Relaxed structures: Zn3O2S

Films of Zn3O2S with (100) faces were cut to different thicknesses. Each has the bulk's composition, and bare surfaces. Indices refer to the conventional cell of the ordered crystal (Imm2). The in-plane lattice was held at the bulk's, and all atoms relaxed.

Zn3O2S (Imm2), relaxed in PBE (VASP):
{"group": "Imm2", "cell": {"a": 3.478, "b": 10.434, "c": 4.831}, "sites": [["O", "4d", 0, 0.172, 0.2502], ["S", "2b", 0, 0.5, 0.2458], ["Zn", "2a", 0, 0, 0.0594], ["Zn", "4d", 0, 0.3156, 0.9722]]}

The (100) surface of Zn3O2S (Imm2), 3.5 Å film, relaxed in PBE (VASP):
12
Lattice="4.8307 0 0 0 10.4342 0 0 0 14.739" pbc="T T F"
S 3.399 0 5.73
Zn 2.614 1.838 6.791
Zn 2.614 8.596 6.791
O 3.411 3.551 6.927
O 3.411 6.883 6.927
Zn 0.251 0 7.275
Zn 2.667 5.217 7.464
O 0.996 1.666 7.812
O 0.996 8.768 7.812
Zn 0.198 3.379 7.948
Zn 0.198 7.056 7.948
S 0.983 5.217 9.009

The (100) surface of Zn3O2S (Imm2), 5.2 Å film, relaxed in PBE (VASP):
18
Lattice="4.8307 0 0 0 10.4342 0 0 0 16.478" pbc="T T F"
S 3.614 0 6.165
O 3.489 3.432 6.612
O 3.489 7.002 6.612
Zn 2.9 5.217 6.704
Zn 2.472 1.837 6.788
Zn 2.472 8.597 6.788
Zn 4.819 0 8.239
O 1.097 1.711 8.239
Zn 4.681 3.294 8.239
S 1.099 5.217 8.239
Zn 4.681 7.14 8.239
O 1.097 8.723 8.239
Zn 2.472 1.837 9.69
Zn 2.472 8.597 9.69
Zn 2.9 5.217 9.774
O 3.489 3.432 9.866
O 3.489 7.002 9.866
S 3.614 0 10.313

The (100) surface of Zn3O2S (Imm2), 7.0 Å film, relaxed in PBE (VASP):
24
Lattice="4.8307 0 0 0 10.4342 0 0 0 18.217" pbc="T T F"
S 3.589 0 6.01
O 3.505 3.443 6.691
O 3.505 6.992 6.691
Zn 2.523 1.814 6.828
Zn 2.894 5.217 6.821
Zn 2.523 8.62 6.828
Zn 0.11 0 7.959
O 1.121 1.743 8.206
O 1.121 8.691 8.206
Zn 4.687 3.301 8.256
S 1.135 5.217 8.344
Zn 4.687 7.133 8.256
S 3.551 0 9.873
Zn 2.272 1.916 9.961
O 3.536 3.474 10.011
O 3.536 6.96 10.011
Zn 2.272 8.518 9.961
Zn 2.525 5.217 10.258
Zn 0.478 0 11.396
Zn 0.108 3.403 11.389
Zn 0.108 7.032 11.389
O 1.089 1.774 11.526
O 1.089 8.66 11.526
S 1.173 5.217 12.207
